Relaxed structures: Ti6PtSn

One point defect at a time was put into Ti6PtSn: Sn vacancy; Pt vacancy. The perfect cell has 32 atoms. Its lattice was held, and the atoms relaxed.

Ti6PtSn (Pm-3), relaxed in PBEsol:
{"group": "Pm-3", "cell": {"a": 5.071}, "sites": [["Pt", "1a", 0, 0, 0], ["Sn", "1b", 0.5, 0.5, 0.5], ["Ti", "6g", 0, 0.2401, 0.5]]}

Ti6PtSn (Pm-3), relaxed in r2SCAN+SOC:
{"group": "Pm-3", "cell": {"a": 5.116}, "sites": [["Pt", "1a", 0, 0, 0], ["Sn", "1b", 0.5, 0.5, 0.5], ["Ti", "6g", 0, 0.2395, 0.5]]}

A neutral Sn vacancy in Ti6PtSn (Pm-3), 32-atom cell, relaxed in r2SCAN:
{"group": "Im-3", "cell": {"a": 10.237}, "sites": [["Pt", "8c", 0.25, 0.25, 0.25], ["Sn", "6b", 0, 0, 0.5], ["Ti", "24g", 0, 0.2482, 0.1298], ["Ti", "24g", 0, 0.2502, 0.3698]]}

A neutral Sn vacancy in Ti6PtSn (Pm-3), 32-atom cell, relaxed in PBEsol:
{"group": "Im-3", "cell": {"a": 10.141}, "sites": [["Pt", "8c", 0.25, 0.25, 0.25], ["Sn", "6b", 0, 0, 0.5], ["Ti", "24g", 0, 0.2474, 0.129], ["Ti", "24g", 0, 0.2505, 0.3698]]}

A neutral Sn vacancy in Ti6PtSn (Pm-3), 32-atom cell, relaxed in r2SCAN+SOC:
{"group": "Im-3", "cell": {"a": 10.232}, "sites": [["Pt", "8c", 0.25, 0.25, 0.25], ["Sn", "6b", 0, 0, 0.5], ["Ti", "24g", 0, 0.2482, 0.1298], ["Ti", "24g", 0, 0.2503, 0.3697]]}

A neutral Pt vacancy in Ti6PtSn (Pm-3), 32-atom cell, relaxed in r2SCAN:
{"group": "Im-3", "cell": {"a": 10.237}, "sites": [["Pt", "6b", 0, 0, 0.5], ["Sn", "8c", 0.25, 0.25, 0.25], ["Ti", "24g", 0, 0.1202, 0.2582], ["Ti", "24g", 0, 0.3776, 0.2511]]}

A neutral Pt vacancy in Ti6PtSn (Pm-3), 32-atom cell, relaxed in PBEsol:
{"group": "Im-3", "cell": {"a": 10.141}, "sites": [["Pt", "6b", 0, 0, 0.5], ["Sn", "8c", 0.25, 0.25, 0.25], ["Ti", "24g", 0, 0.1204, 0.2572], ["Ti", "24g", 0, 0.3777, 0.2512]]}

A neutral Pt vacancy in Ti6PtSn (Pm-3), 32-atom cell, relaxed in r2SCAN+SOC:
{"group": "Im-3", "cell": {"a": 10.232}, "sites": [["Pt", "6b", 0, 0, 0.5], ["Sn", "8c", 0.25, 0.25, 0.25], ["Ti", "24g", 0, 0.1202, 0.2583], ["Ti", "24g", 0, 0.3776, 0.2511]]}
